Relaxed structures: LiTaO3

The crystal structure of LiTaO3 was changed from C2/c to R-3, Cc or R3c. The composition was held, and the atoms and the lattice relaxed within each structure's symmetry.

LiTaO3 (C2/c), relaxed in revPBE (GPAW):
{"group": "C2/c", "cell": {"a": 5.622, "b": 8.975, "c": 10.214, "beta": 93.63}, "sites": [["Li", "4e", 0, 0.2722, 0.25], ["Li", "4e", 0, 0.3699, 0.75], ["O", "8f", 0.0592, 0.4566, 0.115], ["O", "8f", 0.0777, 0.0756, 0.0984], ["O", "8f", 0.1944, 0.2484, 0.6212], ["Ta", "8f", 0.2465, 0.0755, 0.5047]]}

LiTaO3 (R-3), relaxed in revPBE (GPAW):
{"group": "R-3", "cell": {"a": 5.296, "c": 14.77}, "sites": [["Li", "6c", 0, 0, 0.3602], ["O", "18f", 0.014, 0.6334, 0.4242], ["Ta", "6c", 0, 0, 0.1501]]}

LiTaO3 (R3c), started as Cc, relaxed in revPBE (GPAW):
{"group": "R3c", "cell": {"a": 5.255, "c": 14.004}, "sites": [["Li", "6a", 0, 0, 0.2096], ["O", "18b", 0.0086, 0.3881, 0.756], ["Ta", "6a", 0, 0, 0.4924]]}
